Relaxed structures: InGa2AlSb4

In InGa2AlSb4, one Ga atom in 8 was replaced by Ni, Sn or Hg. All runs used one cell of 32 atoms, in which the atoms and the lattice relaxed.

InGa2AlSb4 (P-42m), relaxed in r2SCAN+rVV10:
{"group": "P-42m", "cell": {"a": 6.217, "c": 6.234}, "sites": [["Al", "1c", 0, 0, 0.5], ["Ga", "2e", 0, 0.5, 0], ["In", "1b", 0.5, 0.5, 0.5], ["Sb", "4n", 0.2422, 0.2422, 0.2408]]}

Ni substituting for Ga in InGa2AlSb4 (P-42m), 1 in 8, relaxed in r2SCAN:
{"group": "I222", "cell": {"a": 12.327, "b": 12.4, "c": 12.586}, "sites": [["Al", "8k", 0.2461, 0.0012, 0.7497], ["Ga", "2b", 0, 0.5, 0.5], ["Ga", "2c", 0, 0, 0.5], ["Ga", "2d", 0, 0.5, 0], ["Ga", "8k", 0.0016, 0.2504, 0.7474], ["In", "8k", 0.2415, 0.2432, 0.9985], ["Ni", "2a", 0, 0, 0], ["Sb", "8k", 0.1062, 0.1119, 0.8726], ["Sb", "8k", 0.1202, 0.378, 0.1301], ["Sb", "8k", 0.1229, 0.1247, 0.3736], ["Sb", "8k", 0.1236, 0.3807, 0.628]]}

Ni substituting for Ga in InGa2AlSb4 (P-42m), 1 in 8, relaxed in PBEsol:
{"group": "I222", "cell": {"a": 12.296, "b": 12.306, "c": 12.54}, "sites": [["Al", "8k", 0.2469, 0.0018, 0.749], ["Ga", "2b", 0, 0.5, 0.5], ["Ga", "2c", 0, 0, 0.5], ["Ga", "2d", 0, 0.5, 0], ["Ga", "8k", 0.0021, 0.2493, 0.7482], ["In", "8k", 0.2416, 0.2423, 0.9981], ["Ni", "2a", 0, 0, 0], ["Sb", "8k", 0.1063, 0.1098, 0.8735], ["Sb", "8k", 0.1196, 0.3771, 0.1294], ["Sb", "8k", 0.1229, 0.1247, 0.3736], ["Sb", "8k", 0.1233, 0.3805, 0.6284]]}

Ni substituting for Ga in InGa2AlSb4 (P-42m), 1 in 8, relaxed in r2SCAN+rVV10:
{"group": "I222", "cell": {"a": 12.269, "b": 12.342, "c": 12.535}, "sites": [["Al", "8k", 0.246, 0.0014, 0.7495], ["Ga", "2b", 0, 0.5, 0.5], ["Ga", "2c", 0, 0, 0.5], ["Ga", "2d", 0, 0.5, 0], ["Ga", "8k", 0.0017, 0.2506, 0.747], ["In", "8k", 0.241, 0.2428, 0.9983], ["Ni", "2a", 0, 0, 0], ["Sb", "8k", 0.1056, 0.1118, 0.8723], ["Sb", "8k", 0.12, 0.3779, 0.1301], ["Sb", "8k", 0.1229, 0.1249, 0.3739], ["Sb", "8k", 0.1238, 0.3809, 0.6279]]}

Sn substituting for Ga in InGa2AlSb4 (P-42m), 1 in 8, relaxed in r2SCAN:
{"group": "I222", "cell": {"a": 12.579, "b": 12.584, "c": 12.613}, "sites": [["Al", "8k", 0.0011, 0.2521, 0.2472], ["Ga", "2a", 0, 0, 0], ["Ga", "2b", 0, 0.5, 0.5], ["Ga", "2d", 0, 0.5, 0], ["Ga", "8k", 0.2471, 0.4986, 0.7466], ["In", "8k", 0.248, 0.2481, 0.9984], ["Sb", "8k", 0.1197, 0.3793, 0.3721], ["Sb", "8k", 0.1205, 0.12, 0.1285], ["Sb", "8k", 0.121, 0.3805, 0.8717], ["Sb", "8k", 0.1292, 0.1278, 0.6377], ["Sn", "2c", 0, 0, 0.5]]}

Sn substituting for Ga in InGa2AlSb4 (P-42m), 1 in 8, relaxed in PBEsol:
{"group": "I222", "cell": {"a": 12.525, "b": 12.538, "c": 12.552}, "sites": [["Al", "8k", 0.0014, 0.2521, 0.2474], ["Ga", "2a", 0, 0, 0], ["Ga", "2b", 0, 0.5, 0.5], ["Ga", "2d", 0, 0.5, 0], ["Ga", "8k", 0.2471, 0.4983, 0.7467], ["In", "8k", 0.2479, 0.2481, 0.9982], ["Sb", "8k", 0.1199, 0.3795, 0.3721], ["Sb", "8k", 0.1206, 0.1198, 0.1284], ["Sb", "8k", 0.1209, 0.3804, 0.8717], ["Sb", "8k", 0.1293, 0.1277, 0.6374], ["Sn", "2c", 0, 0, 0.5]]}

Sn substituting for Ga in InGa2AlSb4 (P-42m), 1 in 8, relaxed in r2SCAN+rVV10:
{"group": "I222", "cell": {"a": 12.521, "b": 12.527, "c": 12.557}, "sites": [["Al", "8k", 0.0011, 0.2521, 0.2472], ["Ga", "2a", 0, 0, 0], ["Ga", "2b", 0, 0.5, 0.5], ["Ga", "2d", 0, 0.5, 0], ["Ga", "8k", 0.247, 0.4985, 0.7465], ["In", "8k", 0.248, 0.2482, 0.9983], ["Sb", "8k", 0.1196, 0.3794, 0.3722], ["Sb", "8k", 0.1205, 0.1198, 0.1284], ["Sb", "8k", 0.121, 0.3806, 0.8718], ["Sb", "8k", 0.1294, 0.1277, 0.6379], ["Sn", "2c", 0, 0, 0.5]]}

Hg substituting for Ga in InGa2AlSb4 (P-42m), 1 in 8, relaxed in r2SCAN:
{"group": "I222", "cell": {"a": 12.515, "b": 12.53, "c": 12.561}, "sites": [["Al", "8k", 0.0017, 0.2513, 0.7523], ["Ga", "2a", 0, 0, 0], ["Ga", "2b", 0, 0.5, 0.5], ["Ga", "2d", 0, 0.5, 0], ["Ga", "8k", 0.2485, 0.498, 0.2523], ["Hg", "2c", 0, 0, 0.5], ["In", "8k", 0.2499, 0.25, 0.0012], ["Sb", "8k", 0.1193, 0.3782, 0.3726], ["Sb", "8k", 0.1207, 0.1198, 0.1289], ["Sb", "8k", 0.1223, 0.3812, 0.8723], ["Sb", "8k", 0.1251, 0.1243, 0.6351]]}

Hg substituting for Ga in InGa2AlSb4 (P-42m), 1 in 8, relaxed in PBEsol:
{"group": "I222", "cell": {"a": 12.458, "b": 12.479, "c": 12.499}, "sites": [["Al", "8k", 0.0017, 0.2513, 0.7522], ["Ga", "2a", 0, 0, 0], ["Ga", "2b", 0, 0.5, 0.5], ["Ga", "2d", 0, 0.5, 0], ["Ga", "8k", 0.2485, 0.498, 0.2522], ["Hg", "2c", 0, 0, 0.5], ["In", "8k", 0.2497, 0.2499, 0.0013], ["Sb", "8k", 0.1195, 0.3783, 0.3726], ["Sb", "8k", 0.1207, 0.1196, 0.129], ["Sb", "8k", 0.1224, 0.3813, 0.8724], ["Sb", "8k", 0.1248, 0.1239, 0.6344]]}

Hg substituting for Ga in InGa2AlSb4 (P-42m), 1 in 8, relaxed in r2SCAN+rVV10:
{"group": "I222", "cell": {"a": 12.457, "b": 12.476, "c": 12.503}, "sites": [["Al", "8k", 0.0016, 0.2512, 0.7523], ["Ga", "2a", 0, 0, 0], ["Ga", "2b", 0, 0.5, 0.5], ["Ga", "2d", 0, 0.5, 0], ["Ga", "8k", 0.2485, 0.4981, 0.2524], ["Hg", "2c", 0, 0, 0.5], ["In", "8k", 0.25, 0.2501, 0.0012], ["Sb", "8k", 0.1193, 0.3783, 0.3726], ["Sb", "8k", 0.1207, 0.1197, 0.1289], ["Sb", "8k", 0.1223, 0.3814, 0.8723], ["Sb", "8k", 0.1251, 0.1241, 0.635]]}
